TiTaCr (Imma)

The starting structure is a calculated one from the Alexandria database (agm005695868).

Our DFT code relaxed the cell in r2SCAN, with our DFT code's soft PAW datasets, plane waves to 500 eV, Gaussian smearing of 0.1 eV. That geometry also served for RPA@r2SCAN (VASP). A copy was also relaxed with the hybrid HSE06 (our DFT code) and PBEsol (our DFT code).

Computing times, on virtual CPUs of a shared AMD EPYC server
Method | k-points | One run
r2SCAN (our DFT code) | 11×11×11 | 1.8 min on 1 CPU
PBEsol (our DFT code) | 11×11×11 | 66 s on 1 CPU
OFR2 (VASP) | 11×11×11 | not given
r2SCAN (our DFT code, second run) | 11×11×11 | 67 s on 1 CPU
HSE06 (our DFT code) | 9×9×9 | 41 s on 8 CPUs
HSEsol (our DFT code) | 9×9×9 | 46 s on 8 CPUs
RPA@r2SCAN (VASP) | n/a | not given
PBEsol+DMFT (w2dynamics) | 8×8×8 | not given
One run is the wall time to compute the 6-atom cell from scratch, at fixed geometry with those k-points, plus any analysis of its bands, orbitals and charges, which differs between methods. The RPA's time for a cell covers about twenty starts of its program, on the primitive cell and several k-meshes, which count as one run. DMFT's k-points and times are for primitive cells, which can have fewer atoms, and one run covers its bands and all the iterations of its loop.

The properties listed below are for a state with no moment on Cr. The RPA's numerical error is about 5 meV per atom in a crystal with a clear gap and 15 in one without, or at times three times that, so it doesn't resolve smaller differences. Its formation energies count from magnetic elements whose own energies can be 0.1 to 0.2 eV per atom off. HSE06 tends to make a metal's bands too wide and its moments too large, so a GGA is often nearer to measurement. The density of states is a broadened average over interpolated bands, and can be 20% or more from the value at the Fermi level itself.

Property | r2SCAN | HSE06 | PBEsol | RPA@r2SCAN
Formation energy (eV/atom) | 0.082 | 0.328 | −0.023 | 0.009
Volume per atom (Å³) | 15.24 | 15.17 | 14.89 | n/a
Bulk modulus (GPa) | 192 | 199 | 196 | n/a
Density of states at E_F (states/eV per atom) | 0.88 | 0.59 | 0.90 | n/a
Shear modulus (GPa) | 63 | 67 | 64 | n/a
Debye temperature from elasticity (K) | 336 | 345 | 337 | n/a

It has no band gap in r2SCAN, and the states at the Fermi level are mainly Ti d and Cr d. It has none in HSE06 or HSEsol either. Dynamical mean-field theory (PBEsol+DMFT in w2dynamics; U = 4.5 eV and J = 0.7 eV on Cr d; U = 3.7 eV and J = 0.57 eV on Ti d) describes the paramagnet at 600 K. Such results depend on U and J. The paramagnet is a Fermi liquid. It has a mass enhancement of 1.2 and no large unscreened d moment.

At 0 K, PBEsol finds no imaginary vibration at the zone centre. In r2SCAN it is unstable against its elements.

The crystal is orthorhombic (Imma). Its primitive cell in extended XYZ format, in Å:
6
Lattice="-2.4274 2.6539 3.5486 2.4274 -2.6539 3.5486 2.4274 2.6539 -3.5486" pbc="T T T"
Ti 0 2.654 0
Ti 0 0 0
Cr 1.214 -1.327 1.774
Cr 1.214 1.327 -1.774
Ta 2.427 1.327 0.874
Ta 0 1.327 2.675